NbV3Pt6Zn2 (I4mm)

NbV3Pt6Zn2 was built from V2Pt3Zn (P4/mmm) by replacing 25% of the V by Nb in an ordered pattern.

Method
The DFT code relaxed the cell in r2SCAN, with the DFT code's soft PAW datasets, plane waves to 500 eV, Gaussian smearing of 0.1 eV. A copy was also relaxed with PBEsol and the machine-learned potential SevenNet-0.

Computing times, on virtual CPUs of a shared AMD EPYC server
Method | k-points | One run
r2SCAN | 8×8×8 | 2.8 min on 1 CPU
PBEsol | 8×8×8 | 1.8 min on 1 CPU
SevenNet-0 | n/a | under 1 s on 1 CPU
One run is the wall time to compute the 12-atom cell from scratch, at fixed geometry with those k-points, plus any analysis of its bands, orbitals and charges, which differs between methods.

The density of states is a broadened average over interpolated bands, and can be 20% or more from the value at the Fermi level itself.

Structure
{"space_group": "I4mm (No. 107)", "abc_angstrom": [3.891, 3.891, 22.885], "angles": [90, 90, 90], "sites": [["Nb", "2a", 0, 0, 0.0847], ["V", "2a", 0, 0, 0.5852], ["V", "2a", 0, 0, 0.4141], ["V", "2a", 0, 0, 0.9134], ["Zn", "2a", 0, 0, 0.2517], ["Zn", "2a", 0, 0, 0.7511], ["Pt", "4b", 0, 0.5, 0.4967], ["Pt", "4b", 0, 0.5, 0.1695], ["Pt", "4b", 0, 0.5, 0.3337]]}

Properties
Method | Formation energy (eV/atom) | Volume per atom (Å³) | Bulk modulus (GPa) | Density of states within 0.4 eV of E_F (states/eV per atom)
r2SCAN | −0.638 | 14.43 | n/a | 0.59
PBEsol | −0.602 | 14.21 | 237 | 0.63
SevenNet-0 | −0.541 | 15.07 | n/a | n/a

It has no band gap in r2SCAN, and the states at the Fermi level are mainly V d and Pt d.

Stability
At 0 K, r2SCAN finds no imaginary vibration at the zone centre, though SevenNet-0 finds it unstable, with imaginary vibration at the zone centre (down to 60i cm⁻¹). Its r2SCAN energy of mixing from V2Pt3Zn and Nb2Pt3Zn in the P4/mmm structure is +6 meV/atom.